Relaxed structures: TiNb2Ru4Al

The Ti and Nb atoms of TiNb2Ru4Al were arranged in different patterns on the sites that they share. All patterns used one cell of 16 atoms with 6 of these sites, and the atoms and the lattice relaxed.

TiNb2Ru4Al (R-3m), R-3m order with 100% unlike pairs, relaxed in r2SCAN:
{"group": "R-3m", "cell": {"a": 4.369, "c": 21.515}, "sites": [["Al", "3a", 0, 0, 0], ["Nb", "6c", 0, 0, 0.2516], ["Ru", "6c", 0, 0, 0.125], ["Ru", "6c", 0, 0, 0.3753], ["Ti", "3b", 0, 0, 0.5]]}

TiNb2Ru4Al (R-3m), R-3m order with 100% unlike pairs, relaxed in PBEsol:
{"group": "R-3m", "cell": {"a": 4.346, "c": 21.386}, "sites": [["Al", "3a", 0, 0, 0], ["Nb", "6c", 0, 0, 0.2515], ["Ru", "6c", 0, 0, 0.1252], ["Ru", "6c", 0, 0, 0.3754], ["Ti", "3b", 0, 0, 0.5]]}

TiNb2Ru4Al (R-3m), R-3m order with 50% unlike pairs, relaxed in r2SCAN:
{"group": "R-3m", "cell": {"a": 4.366, "c": 43.102}, "sites": [["Al", "3a", 0, 0, 0], ["Al", "3b", 0, 0, 0.5], ["Nb", "6c", 0, 0, 0.2487], ["Nb", "6c", 0, 0, 0.3742], ["Ru", "6c", 0, 0, 0.0628], ["Ru", "6c", 0, 0, 0.1875], ["Ru", "6c", 0, 0, 0.3127], ["Ru", "6c", 0, 0, 0.4386], ["Ti", "6c", 0, 0, 0.1277]]}

TiNb2Ru4Al (R-3m), R-3m order with 50% unlike pairs, relaxed in PBEsol:
{"group": "R-3m", "cell": {"a": 4.343, "c": 42.834}, "sites": [["Al", "3a", 0, 0, 0], ["Al", "3b", 0, 0, 0.5], ["Nb", "6c", 0, 0, 0.2487], ["Nb", "6c", 0, 0, 0.3743], ["Ru", "6c", 0, 0, 0.0629], ["Ru", "6c", 0, 0, 0.1875], ["Ru", "6c", 0, 0, 0.3127], ["Ru", "6c", 0, 0, 0.4386], ["Ti", "6c", 0, 0, 0.1275]]}

TiNb2Ru4Al (R3m), R3m order with 50% unlike pairs, relaxed in r2SCAN:
{"group": "R3m", "cell": {"a": 4.365, "c": 21.552}, "sites": [["Al", "3a", 0, 0, 0.9986], ["Nb", "3a", 0, 0, 0.5012], ["Nb", "3a", 0, 0, 0.7468], ["Ru", "3a", 0, 0, 0.1248], ["Ru", "3a", 0, 0, 0.374], ["Ru", "3a", 0, 0, 0.6245], ["Ru", "3a", 0, 0, 0.8763], ["Ti", "3a", 0, 0, 0.2538]]}

TiNb2Ru4Al (R3m), R3m order with 50% unlike pairs, relaxed in PBEsol:
{"group": "R3m", "cell": {"a": 4.343, "c": 21.416}, "sites": [["Al", "3a", 0, 0, 0.0013], ["Nb", "3a", 0, 0, 0.2529], ["Nb", "3a", 0, 0, 0.4989], ["Ru", "3a", 0, 0, 0.1237], ["Ru", "3a", 0, 0, 0.3756], ["Ru", "3a", 0, 0, 0.626], ["Ru", "3a", 0, 0, 0.8751], ["Ti", "3a", 0, 0, 0.7465]]}

TiNb2Ru4Al (R3m), R3m order with 25% unlike pairs, relaxed in PBEsol:
{"group": "R3m", "cell": {"a": 4.344, "c": 42.806}, "sites": [["Al", "3a", 0, 0, 0.5019], ["Al", "3a", 0, 0, 0.9988], ["Nb", "3a", 0, 0, 0.1273], ["Nb", "3a", 0, 0, 0.3735], ["Nb", "3a", 0, 0, 0.6248], ["Nb", "3a", 0, 0, 0.7504], ["Ru", "3a", 0, 0, 0.0616], ["Ru", "3a", 0, 0, 0.1885], ["Ru", "3a", 0, 0, 0.3117], ["Ru", "3a", 0, 0, 0.4388], ["Ru", "3a", 0, 0, 0.5628], ["Ru", "3a", 0, 0, 0.6868], ["Ru", "3a", 0, 0, 0.8136], ["Ru", "3a", 0, 0, 0.9365], ["Ti", "3a", 0, 0, 0.2488], ["Ti", "3a", 0, 0, 0.8742]]}
